Relaxed structures: Te

A uniaxial stress strained pure Te along [11-20]. Positive strain is tensile. The atoms and the rest of the lattice relaxed, so that the only stress is the imposed one.

Te (P3121), -1.5% uniaxial strain along [11-20], relaxed in PBE+D3(BJ) (Quantum ESPRESSO):
{"group": "C2", "cell": {"a": 7.473, "b": 4.233, "c": 5.984, "beta": 90.47}, "sites": [["Te", "2a", 0, 0.2928, 0], ["Te", "4c", 0.1451, 0.8536, 0.6668]]}

Te (P3121), -0.75% uniaxial strain along [11-20], relaxed in PBE+D3(BJ) (Quantum ESPRESSO):
{"group": "C2", "cell": {"a": 7.458, "b": 4.265, "c": 5.971, "beta": 90.23}, "sites": [["Te", "2a", 0, 0.2917, 0], ["Te", "4c", 0.1452, 0.8542, 0.6668]]}

Te (P3121), +0.75% uniaxial strain along [11-20], relaxed in PBE+D3(BJ) (Quantum ESPRESSO):
{"group": "C2", "cell": {"a": 7.429, "b": 4.33, "c": 5.945, "beta": 90.24}, "sites": [["Te", "2a", 0, 0.7106, 0], ["Te", "4c", 0.1454, 0.1447, 0.3334]]}

Te (P3121), +1.5% uniaxial strain along [11-20], relaxed in PBE+D3(BJ) (Quantum ESPRESSO):
{"group": "C2", "cell": {"a": 7.414, "b": 4.362, "c": 5.932, "beta": 90.48}, "sites": [["Te", "2a", 0, 0.7117, 0], ["Te", "4c", 0.1454, 0.1441, 0.3335]]}

Te (P3121), +1.5% uniaxial strain along [11-20], other dimensions held, relaxed in PBE+D3(BJ) (Quantum ESPRESSO):
{"group": "C2", "cell": {"a": 7.444, "b": 4.362, "c": 5.958, "beta": 90.0}, "sites": [["Te", "2a", 0, 0.7141, 0], ["Te", "4c", 0.145, 0.1429, 0.333]]}
